TiCrC2 (R3m)

TiCrC2 was modelled from TiMoC2 (R3m) by replacing Mo by Cr.

Method
r2SCAN: meta-GGA DFT (our DFT code), gave the structure
HSE06: hybrid DFT (our DFT code), relaxed for itself
PBEsol: plane-wave DFT (our DFT code), relaxed for itself

Computing times, on virtual CPUs of a shared AMD EPYC server
Method | k-points | One run
r2SCAN (our DFT code) | 14×14×14 | 47 s on 1 CPU
PBEsol (our DFT code) | 14×14×14 | 26 s on 1 CPU
MGGAC (VASP) | 14×14×14 | not given
r2SCAN+rVV10 (our DFT code) | 14×14×14 | 25 s on 1 CPU
HSE06 (our DFT code) | 11×11×11 | 28 s on 4 CPUs
RPA@r2SCAN (VASP) | n/a | not given
One run is the wall time to compute the 4-atom cell from scratch, at fixed geometry with those k-points, plus any analysis of its bands, orbitals and charges, which differs between methods. The RPA's time for a cell covers about twenty starts of its program, on the primitive cell and several k-meshes, which count as one run.

The properties listed below are for a state with no moment on Cr. The formation energy's elemental references include diamond-cubic C. HSE06 tends to make a metal's bands too wide and its moments too large, so a GGA is often nearer to measurement. The density of states is a broadened average over interpolated bands, and can be 20% or more from the value at the Fermi level itself.

Structure
The crystal is trigonal (R3m). Its primitive cell in POSCAR format:
TiCrC2
1.0
2.9159 0 0
-1.458 -2.5253 0
0 1.6835 -5.0012
C Ti Cr
2 1 1
Direct
0.4285 0.8569 0.2854
0.5838 0.1675 0.7513
0.0001 0.0002 0.0003
0.1767 0.3534 0.5301

Properties
Property | Method and value
Formation energy (eV/atom) | r2SCAN gives −0.427, HSE06 gives −0.194, PBEsol gives −0.457
Volume per atom (Å³) | r2SCAN gives 9.21, HSE06 gives 8.98, PBEsol gives 9.03
Bulk modulus (GPa) | PBEsol gives 308
Density of states at E_F (states/eV per atom) | r2SCAN gives 0.07, HSE06 gives 0.05, PBEsol gives 0.08
Shear modulus (GPa) | PBEsol gives 210
Debye temperature from elasticity (K) | PBEsol gives 961

It has no band gap in r2SCAN, and the states at the Fermi level are mainly Ti d and Cr d. It has none in HSE06 either. The machine-learned potential SevenNet-0 disagrees on the shear modulus, giving 68 GPa.

Stability
At 0 K, r2SCAN finds no imaginary vibration at the zone centre. The RPA's numerical error is about 5 meV per atom in a crystal with a clear gap and 15 in one without, or at times three times that, so it doesn't resolve smaller differences. Its formation energies count from magnetic elements whose own energies can be 0.1 to 0.2 eV per atom off. In RPA@r2SCAN (VASP), at the r2SCAN geometry, this crystal's formation energy from the elements is −0.407 eV/atom.